Relaxed structures: CaScCu2Pb2

In CaScCu2Pb2, every Cu atom was replaced by Co, Ag or Au. Each began in the structure of CaScCu2Pb2, and the atoms and the lattice relaxed within its symmetry.

CaScCu2Pb2 (P-3m1), relaxed in r2SCAN (our DFT code):
{"group": "P-3m1", "cell": {"a": 4.512, "c": 7.549}, "sites": [["Ca", "1a", 0, 0, 0], ["Cu", "2d", "1/3", "2/3", 0.3486], ["Pb", "2d", "1/3", "2/3", 0.7351], ["Sc", "1b", 0, 0, 0.5]]}

CaScCu2Pb2 (P-3m1), relaxed in PBEsol (our DFT code):
{"group": "P-3m1", "cell": {"a": 4.518, "c": 7.273}, "sites": [["Ca", "1a", 0, 0, 0], ["Cu", "2d", "1/3", "2/3", 0.3326], ["Pb", "2d", "1/3", "2/3", 0.7315], ["Sc", "1b", 0, 0, 0.5]]}

CaScCu2Pb2 (P-3m1), relaxed in LDA (VASP):
{"group": "P-3m1", "cell": {"a": 4.478, "c": 7.144}, "sites": [["Ca", "1a", 0, 0, 0], ["Cu", "2d", "1/3", "2/3", 0.328], ["Pb", "2d", "1/3", "2/3", 0.7318], ["Sc", "1b", 0, 0, 0.5]]}

CaScCu2Pb2 (P-3m1), relaxed in r2SCAN+rVV10 (our DFT code):
{"group": "P-3m1", "cell": {"a": 4.503, "c": 7.434}, "sites": [["Ca", "1a", 0, 0, 0], ["Cu", "2d", "1/3", "2/3", 0.343], ["Pb", "2d", "1/3", "2/3", 0.7348], ["Sc", "1b", 0, 0, 0.5]]}

CaScCu2Pb2 (P-3m1), relaxed in mBEEF (VASP):
{"group": "P-3m1", "cell": {"a": 4.536, "c": 7.46}, "sites": [["Ca", "1a", 0, 0, 0], ["Cu", "2d", "1/3", "2/3", 0.3294], ["Pb", "2d", "1/3", "2/3", 0.726], ["Sc", "1b", 0, 0, 0.5]]}

CaScCo2Pb2 (P-3m1), relaxed in PBEsol (our DFT code):
{"group": "P-3m1", "cell": {"a": 4.367, "c": 7.413}, "sites": [["Ca", "1a", 0, 0, 0], ["Co", "2d", "1/3", "2/3", 0.3848], ["Pb", "2d", "1/3", "2/3", 0.7375], ["Sc", "1b", 0, 0, 0.5]]}

CaScCo2Pb2 (P-3m1), relaxed in LDA (VASP):
{"group": "P-3m1", "cell": {"a": 4.319, "c": 7.331}, "sites": [["Ca", "1a", 0, 0, 0], ["Co", "2d", "1/3", "2/3", 0.3849], ["Pb", "2d", "1/3", "2/3", 0.7388], ["Sc", "1b", 0, 0, 0.5]]}

CaScCo2Pb2 (P-3m1), relaxed in r2SCAN+rVV10 (our DFT code):
{"group": "P-3m1", "cell": {"a": 4.381, "c": 7.441}, "sites": [["Ca", "1a", 0, 0, 0], ["Co", "2d", "1/3", "2/3", 0.3855], ["Pb", "2d", "1/3", "2/3", 0.7367], ["Sc", "1b", 0, 0, 0.5]]}

CaScCo2Pb2 (P-3m1), relaxed in HSE06 (our DFT code):
{"group": "P-3m1", "cell": {"a": 4.387, "c": 7.499}, "sites": [["Ca", "1a", 0, 0, 0], ["Co", "2d", "1/3", "2/3", 0.3899], ["Pb", "2d", "1/3", "2/3", 0.7347], ["Sc", "1b", 0, 0, 0.5]]}

CaScAg2Pb2 (P-3m1), relaxed in PBEsol (our DFT code):
{"group": "P-3m1", "cell": {"a": 4.769, "c": 7.17}, "sites": [["Ag", "2d", "1/3", "2/3", 0.321], ["Ca", "1a", 0, 0, 0], ["Pb", "2d", "1/3", "2/3", 0.7435], ["Sc", "1b", 0, 0, 0.5]]}

CaScAg2Pb2 (P-3m1), relaxed in LDA (VASP):
{"group": "P-3m1", "cell": {"a": 4.715, "c": 7.058}, "sites": [["Ag", "2d", "1/3", "2/3", 0.318], ["Ca", "1a", 0, 0, 0], ["Pb", "2d", "1/3", "2/3", 0.7439], ["Sc", "1b", 0, 0, 0.5]]}

CaScAg2Pb2 (P-3m1), relaxed in r2SCAN+rVV10 (our DFT code):
{"group": "P-3m1", "cell": {"a": 4.755, "c": 7.338}, "sites": [["Ag", "2d", "1/3", "2/3", 0.3312], ["Ca", "1a", 0, 0, 0], ["Pb", "2d", "1/3", "2/3", 0.7472], ["Sc", "1b", 0, 0, 0.5]]}

CaScAg2Pb2 (P-3m1), relaxed in HSE06 (our DFT code):
{"group": "P-3m1", "cell": {"a": 4.799, "c": 7.427}, "sites": [["Ag", "2d", "1/3", "2/3", 0.3296], ["Ca", "1a", 0, 0, 0], ["Pb", "2d", "1/3", "2/3", 0.7415], ["Sc", "1b", 0, 0, 0.5]]}

CaScAu2Pb2 (P-3m1), relaxed in PBEsol (our DFT code) (doubtful: it relaxed to a cell whose proportions differ from the given one's by over 8%):
{"group": "P-3m1", "cell": {"a": 4.748, "c": 7.162}, "sites": [["Au", "2d", "1/3", "2/3", 0.3249], ["Ca", "1a", 0, 0, 0], ["Pb", "2d", "1/3", "2/3", 0.7519], ["Sc", "1b", 0, 0, 0.5]]}

CaScAu2Pb2 (P-3m1), relaxed in LDA (VASP) (doubtful: it relaxed to a cell whose proportions differ from the given one's by over 8%):
{"group": "P-3m1", "cell": {"a": 4.709, "c": 7.039}, "sites": [["Au", "2d", "1/3", "2/3", 0.3221], ["Ca", "1a", 0, 0, 0], ["Pb", "2d", "1/3", "2/3", 0.7537], ["Sc", "1b", 0, 0, 0.5]]}

CaScAu2Pb2 (P-3m1), relaxed in r2SCAN+rVV10 (our DFT code):
{"group": "P-3m1", "cell": {"a": 4.686, "c": 7.501}, "sites": [["Au", "2d", "1/3", "2/3", 0.3386], ["Ca", "1a", 0, 0, 0], ["Pb", "2d", "1/3", "2/3", 0.7602], ["Sc", "1b", 0, 0, 0.5]]}

CaScAu2Pb2 (P-3m1), relaxed in mBEEF (VASP):
{"group": "P-3m1", "cell": {"a": 4.742, "c": 7.377}, "sites": [["Au", "2d", "1/3", "2/3", 0.3198], ["Ca", "1a", 0, 0, 0], ["Pb", "2d", "1/3", "2/3", 0.7397], ["Sc", "1b", 0, 0, 0.5]]}

CaScAu2Pb2 (P-3m1), relaxed in HSE06 (our DFT code):
{"group": "P-3m1", "cell": {"a": 4.744, "c": 7.47}, "sites": [["Au", "2d", "1/3", "2/3", 0.3346], ["Ca", "1a", 0, 0, 0], ["Pb", "2d", "1/3", "2/3", 0.7522], ["Sc", "1b", 0, 0, 0.5]]}

CaScAg2Pb2 (P-3m1), held on the lattice of CaScCu2Pb2, relaxed in r2SCAN (our DFT code):
{"group": "P-3m1", "cell": {"a": 4.513, "c": 7.546}, "sites": [["Ag", "2d", "1/3", "2/3", 0.3522], ["Ca", "1a", 0, 0, 0], ["Pb", "2d", "1/3", "2/3", 0.7625], ["Sc", "1b", 0, 0, 0.5]]}

CaScAg2Pb2 (P-3m1), held on the lattice of CaScCu2Pb2, relaxed in PBEsol (our DFT code):
{"group": "P-3m1", "cell": {"a": 4.518, "c": 7.272}, "sites": [["Ag", "2d", "1/3", "2/3", 0.3446], ["Ca", "1a", 0, 0, 0], ["Pb", "2d", "1/3", "2/3", 0.7644], ["Sc", "1b", 0, 0, 0.5]]}

CaScAg2Pb2 (P-3m1), held on the lattice of CaScCu2Pb2, relaxed in LDA (VASP):
{"group": "P-3m1", "cell": {"a": 4.478, "c": 7.145}, "sites": [["Ag", "2d", "1/3", "2/3", 0.3408], ["Ca", "1a", 0, 0, 0], ["Pb", "2d", "1/3", "2/3", 0.7659], ["Sc", "1b", 0, 0, 0.5]]}

CaScAg2Pb2 (P-3m1), held on the lattice of CaScCu2Pb2, relaxed in r2SCAN+rVV10 (our DFT code):
{"group": "P-3m1", "cell": {"a": 4.504, "c": 7.432}, "sites": [["Ag", "2d", "1/3", "2/3", 0.35], ["Ca", "1a", 0, 0, 0], ["Pb", "2d", "1/3", "2/3", 0.7639], ["Sc", "1b", 0, 0, 0.5]]}

CaScAg2Pb2 (P-3m1), held on the lattice of CaScCu2Pb2, relaxed in HSE06 (our DFT code):
{"group": "P-3m1", "cell": {"a": 4.576, "c": 7.408}, "sites": [["Ag", "2d", "1/3", "2/3", 0.3403], ["Ca", "1a", 0, 0, 0], ["Pb", "2d", "1/3", "2/3", 0.7568], ["Sc", "1b", 0, 0, 0.5]]}
